Relaxed structures: Si5C

One point defect at a time was put into Si5C: C vacancy; C-on-Si antisite (next to 2 C); C interstitial. The perfect cell has 30 atoms. Its lattice was held, and the atoms relaxed.

A neutral C vacancy in Si5C (Imm2), 30-atom cell, relaxed in PBEsol (GPAW):
29
Lattice="-5.3115 -5.4095 -2.546 -5.3115 5.4095 -2.546 7.082 0 -5.092" pbc="T T T"
Si 0.34 -4.048 -8.059
Si -6.985 0.028 -7.4
Si -3.553 0.007 -7.377
Si -0.091 -0.037 -7.331
Si -1.586 -3.703 -6.563
Si 1.592 3.77 -6.556
C -1.816 -0.063 -6.353
C -8.663 0.019 -6.355
C -5.278 0.066 -6.362
Si 1.811 -3.576 -6.302
C 1.6 -0.03 -6.313
Si -1.808 3.581 -6.289
Si 4.98 -1.379 -5.493
Si 1.818 1.654 -5.404
Si -1.786 -1.65 -5.282
Si -5.399 -1.528 -5.316
Si -1.75 1.467 -5.204
Si -5.254 1.572 -5.166
Si 1.636 -1.524 -5.11
Si -3.628 -1.843 -3.861
Si 0.115 1.817 -3.854
Si -7.112 -1.833 -3.773
Si -3.471 1.653 -3.655
Si -7.046 1.806 -3.715
Si -0.131 -1.686 -3.609
Si -3.448 -3.852 -2.672
Si -3.549 3.84 -2.734
Si -3.759 -0.218 -2.135
Si 0.229 0.204 -2.144

A neutral C-on-Si antisite (next to 2 C) in Si5C (Imm2), 30-atom cell, relaxed in PBEsol (GPAW):
30
Lattice="-5.3115 -5.4095 -2.546 -5.3115 5.4095 -2.546 7.082 0 -5.092" pbc="T T T"
Si 0.069 -3.853 -7.908
Si 0.069 3.853 -7.908
Si -7.1 0 -7.367
Si -3.552 0 -7.355
Si 0.011 0 -7.34
Si -1.693 -3.645 -6.366
C -5.316 0 -6.362
C -1.77 0 -6.356
Si -1.693 3.645 -6.366
Si 1.725 -3.58 -6.293
C 1.815 0 -6.335
Si 1.725 3.58 -6.293
Si -5.316 -1.598 -5.27
Si -5.316 1.598 -5.27
Si -1.708 -1.541 -5.224
Si 1.746 -1.512 -5.167
Si -1.708 1.541 -5.224
Si 1.746 1.512 -5.167
Si -7.129 -1.723 -3.855
Si -7.129 1.723 -3.855
Si -3.538 -1.775 -3.809
Si -3.538 1.775 -3.809
Si 0 -1.527 -3.606
Si 0 1.527 -3.606
Si -3.655 -3.87 -2.765
Si -3.655 3.87 -2.765
Si -3.451 0 -2.266
C -0.013 0 -2.274
C -1.463 0 -1.393
C 1.411 0 -1.368

A neutral C interstitial in Si5C (Imm2), 30-atom cell, relaxed in PBEsol (GPAW):
31
Lattice="-5.3115 -5.4095 -2.546 -5.3115 5.4095 -2.546 7.082 0 -5.092" pbc="T T T"
Si 0.139 -3.575 -7.864
Si -0.127 3.572 -7.829
Si -6.93 0.011 -7.399
Si -3.543 0.005 -7.385
Si -0.128 -0.016 -7.256
Si 1.732 3.7 -6.457
Si -1.701 -3.648 -6.44
C -8.621 0.031 -6.405
C -5.234 0.017 -6.391
Si 1.854 -3.593 -6.328
C -1.853 -0.027 -6.335
C 1.544 -0.015 -6.276
Si -1.814 3.56 -6.266
Si -5.326 -1.544 -5.3
Si 1.776 1.628 -5.314
Si -1.819 -1.594 -5.242
Si 1.708 -1.565 -5.17
Si -5.253 1.539 -5.239
Si -1.807 1.484 -5.173
Si -3.604 -1.764 -3.787
Si -7.092 -1.585 -3.831
Si -7.039 1.582 -3.801
Si 0.042 1.784 -3.821
Si -0.066 -1.775 -3.728
Si -3.548 1.744 -3.697
Si -3.522 3.893 -2.754
Si -3.469 -3.849 -2.724
Si 0.346 0.035 -2.277
Si -3.913 -0.035 -2.198
C -2.335 -0.419 -1.286
C -1.217 0.419 -1.332
